Crystal record: V2CS (R-3m)

The starting structure is a calculated one from the Alexandria database (agm003637741).

Method
We optimised the atoms and lattice with plane-wave PBEsol in our DFT code, keeping the symmetry. We then ran the hybrid HSE06 (our DFT code) on the result. For comparison we relaxed it with the machine-learned potential SevenNet-l3i5 and r2SCAN (our DFT code).

Computing times, on virtual CPUs of a shared AMD EPYC server
Method | k-points | One run
PBEsol (our DFT code) | 14×14×14 | 36 s on 1 CPU
r2SCAN (our DFT code) | 14×14×14 | 28 s on 1 CPU
HISS (our DFT code) | 8×8×8 | 37 s on 2 CPUs
HSE06 (our DFT code) | 13×13×13 | 31 s on 8 CPUs
HSE06 (VASP) | 8×8×8 | not given
SevenNet-l3i5 | n/a | under 1 s on 1 CPU
PBEsol+DMFT (w2dynamics) | 14×14×14 | not given
One run is the wall time to compute the 4-atom cell from scratch, at fixed geometry with those k-points, plus any analysis of its bands, orbitals and charges, which differs between methods. DMFT's k-points and times are for primitive cells, which can have fewer atoms, and one run covers its bands and all the iterations of its loop.

The formation energy's elemental references include diamond-cubic C and the S8 molecule. HSE06 tends to make a metal's bands too wide and its moments too large, so a GGA is often nearer to measurement. The density of states is a broadened average over interpolated bands, and can be 20% or more from the value at the Fermi level itself.

Structure
data_V2CS
_symmetry_space_group_name_H-M 'R-3m'
_symmetry_Int_Tables_number 166
_cell_length_a 3.047
_cell_length_b 3.047
_cell_length_c 16.528
_cell_angle_alpha 90
_cell_angle_beta 90
_cell_angle_gamma 120
loop_
_atom_site_label
_atom_site_fract_x
_atom_site_fract_y
_atom_site_fract_z
C1 0 0 0
S1 0 0 0.5
V1 0 0 0.2726

Stability
At 0 K, PBEsol finds no imaginary vibration at the zone centre, though SevenNet-l3i5 finds it unstable, with imaginary vibration in a supercell of 16 atoms (down to 36i cm⁻¹).

Properties
Property | Method and value
Formation energy (eV/atom) | PBEsol gives −0.794, SevenNet-l3i5 gives −0.692, r2SCAN gives −0.823
Volume per atom (Å³) | PBEsol gives 11.07, SevenNet-l3i5 gives 11.24, r2SCAN gives 11.44
Bulk modulus (GPa) | PBEsol gives 216, SevenNet-l3i5 gives 207, r2SCAN gives 193
Density of states at E_F (states/eV per atom) | PBEsol gives 0.59, HSE06 gives 0.41, r2SCAN gives 0.63
Shear modulus (GPa) | PBEsol gives 124, SevenNet-l3i5 gives 76, r2SCAN gives 113
Debye temperature from elasticity (K) | PBEsol gives 707, SevenNet-l3i5 gives 560, r2SCAN gives 678

It has no band gap in PBEsol, and the states at the Fermi level are mainly V d. It has none in HSE06 either. Dynamical mean-field theory (PBEsol+DMFT in w2dynamics; U = 4.9 eV and J = 0.64 eV on V d; a static U of 3 eV on S p) describes the paramagnet at 600 K. Such results depend on U and J, and some true Mott insulators stay metals. The paramagnet is a Fermi liquid. It has a mass enhancement of 1.2 and no large unscreened d moment.